Relaxed structures: Mo2Cr3Fe

In Mo2Cr3Fe, one Mo atom in 8 was replaced by V, W or Pb. All runs used one cell of 24 atoms, in which the atoms and the lattice relaxed.

Mo2Cr3Fe (R-3m), relaxed in HSE06:
{"group": "R-3m", "cell": {"a": 4.662, "c": 11.825}, "sites": [["Cr", "9d", 0, 0.5, 0.5], ["Fe", "3a", 0, 0, 0], ["Mo", "6c", 0, 0, 0.3759]]}

V substituting for Mo in Mo2Cr3Fe (R-3m), 1 in 8, relaxed in r2SCAN:
{"group": "R3m", "cell": {"a": 9.371, "c": 11.852}, "sites": [["Cr", "9b", 0.0831, 0.1663, 0.1676], ["Cr", "9b", 0.1655, 0.0827, 0.8332], ["Cr", "18c", 0.0006, 0.2496, 0.4995], ["Fe", "3a", 0, 0, 0.0006], ["Fe", "9b", 0.0008, 0.5004, 0.0006], ["Mo", "3a", 0, 0, 0.6221], ["Mo", "9b", 0.1671, 0.3343, 0.7091], ["Mo", "9b", 0.1677, 0.3354, 0.9576], ["V", "3a", 0, 0, 0.3757]]}

V substituting for Mo in Mo2Cr3Fe (R-3m), 1 in 8, relaxed in PBEsol:
{"group": "R3m", "cell": {"a": 9.325, "c": 11.796}, "sites": [["Cr", "9b", 0.083, 0.1661, 0.1675], ["Cr", "9b", 0.1658, 0.0829, 0.8332], ["Cr", "18c", 0.0004, 0.2496, 0.4996], ["Fe", "3a", 0, 0, 0.0004], ["Fe", "9b", 0.0011, 0.5006, 0.0005], ["Mo", "3a", 0, 0, 0.6224], ["Mo", "9b", 0.1669, 0.3339, 0.7089], ["Mo", "9b", 0.1675, 0.3349, 0.9579], ["V", "3a", 0, 0, 0.3756]]}

W substituting for Mo in Mo2Cr3Fe (R-3m), 1 in 8, relaxed in r2SCAN:
{"group": "R3m", "cell": {"a": 9.382, "c": 11.889}, "sites": [["Cr", "9b", 0.0832, 0.1663, 0.1666], ["Cr", "9b", 0.1663, 0.0832, 0.8331], ["Cr", "18c", 0, 0.2503, 0.5002], ["Fe", "3a", 0, 0, 0.0001], ["Fe", "9b", 0.0004, 0.5002, 0.0005], ["Mo", "3a", 0, 0, 0.6227], ["Mo", "9b", 0.0002, 0.5001, 0.3763], ["Mo", "9b", 0.0003, 0.5001, 0.6236], ["W", "3a", 0, 0, 0.3758]]}

W substituting for Mo in Mo2Cr3Fe (R-3m), 1 in 8, relaxed in PBEsol:
{"group": "R3m", "cell": {"a": 9.337, "c": 11.829}, "sites": [["Cr", "9b", 0.0832, 0.1664, 0.1666], ["Cr", "9b", 0.1664, 0.0832, 0.8331], ["Cr", "18c", 0.0001, 0.2504, 0.5002], ["Fe", "3a", 0, 0, 0.0001], ["Fe", "9b", 0.0002, 0.5001, 0.0004], ["Mo", "3a", 0, 0, 0.6232], ["Mo", "9b", 0.0001, 0.5001, 0.376], ["Mo", "9b", 0.0002, 0.5001, 0.6239], ["W", "3a", 0, 0, 0.3756]]}

W substituting for Mo in Mo2Cr3Fe (R-3m), 1 in 8, relaxed in HSE06:
{"group": "R3m", "cell": {"a": 9.326, "c": 11.823}, "sites": [["Cr", "9b", 0.0832, 0.1663, 0.1665], ["Cr", "9b", 0.1663, 0.0832, 0.8331], ["Cr", "18c", 0.0831, 0.4164, 0.167], ["Fe", "3a", 0, 0, 0.0001], ["Fe", "9b", 0.0003, 0.5002, 0.0009], ["Mo", "3a", 0, 0, 0.6229], ["Mo", "9b", 0.0003, 0.5002, 0.3757], ["Mo", "9b", 0.0008, 0.5004, 0.6238], ["W", "3a", 0, 0, 0.3751]]}

Pb substituting for Mo in Mo2Cr3Fe (R-3m), 1 in 8, spin-polarized, relaxed in r2SCAN (doubtful: the cells may be in different spin or electronic states, so their differences needn't come from the stated change):
{"group": "R3m", "cell": {"a": 9.475, "c": 12.081}, "sites": [["Cr", "9b", 0.0845, 0.169, 0.1659], ["Cr", "9b", 0.1655, 0.0828, 0.833], ["Cr", "18c", 0.0803, 0.4135, 0.1677], ["Fe", "3a", 0, 0, 0.0004], ["Fe", "9b", 0.1693, 0.3386, 0.334], ["Mo", "3a", 0, 0, 0.6227], ["Mo", "9b", 0.0035, 0.5018, 0.6231], ["Mo", "9b", 0.167, 0.3341, 0.7091], ["Pb", "3a", 0, 0, 0.375]]}

Pb substituting for Mo in Mo2Cr3Fe (R-3m), 1 in 8, spin-polarized, relaxed in PBEsol:
{"group": "R3m", "cell": {"a": 9.406, "c": 11.864}, "sites": [["Cr", "9b", 0.0844, 0.1688, 0.165], ["Cr", "9b", 0.1633, 0.0816, 0.8331], ["Cr", "18c", 0.0018, 0.2556, 0.5011], ["Fe", "3a", 0, 0, 0.0008], ["Fe", "9b", 0.1698, 0.3396, 0.334], ["Mo", "3a", 0, 0, 0.6264], ["Mo", "9b", 0.0053, 0.5026, 0.6244], ["Mo", "9b", 0.1674, 0.3348, 0.7074], ["Pb", "3a", 0, 0, 0.3746]]}
